Crystal record: Ag2SnSe3 (Imm2)

Ag2SnSe3 was modelled from Ag2SnTe3 (Imm2; itself made from Cu2GeTe3 by substitution) by replacing Te by Se.

Method
We optimised the atoms and lattice with plane-wave PBEsol in GPAW, keeping the symmetry. For comparison we relaxed it with the machine-learned potential MACE-MPA-0.

Computing times, on virtual CPUs of a shared server
Method | k-points | One run
PBEsol (GPAW) | 9×9×9 | 2.8 min on 6 CPUs
SCAN (VASP) | 9×9×9 | not given
MACE-MPA-0 | n/a | under 1 s on 1 CPU
One run is the wall time to compute the 6-atom cell from scratch, at fixed geometry with those k-points, plus any analysis of its bands, orbitals and charges, which differs between methods.

The density of states is a broadened average over interpolated bands, and can be 20% or more from the value at the Fermi level itself.

Properties
Method | Formation energy (eV/atom) | Volume per atom (Å³) | Bulk modulus (GPa) | Density of states at E_F (states/eV per atom)
PBEsol | −0.186 | 26.93 | n/a | 0.12
MACE-MPA-0 | −0.255 | 28.69 | 40 | n/a

It has no band gap in PBEsol, and the states at the Fermi level are mainly Se p and Ag d.

Stability
At 0 K, MACE-MPA-0 finds no imaginary vibration in a supercell of 24 atoms.

Structure
The crystal is orthorhombic (Imm2). Its primitive cell in extended XYZ format, in Å:
6
Lattice="-4.2667 0 0 0 0 -6.0172 2.1333 -6.2933 -3.0086" pbc="T T T"
Ag -2.133 -4.211 -4.609
Ag 0 -2.082 -1.6
Sn -2.133 0 -4.405
Se -2.133 -2.134 -3.041
Se 0 -4.159 -6.049
Se 0 0 -6.008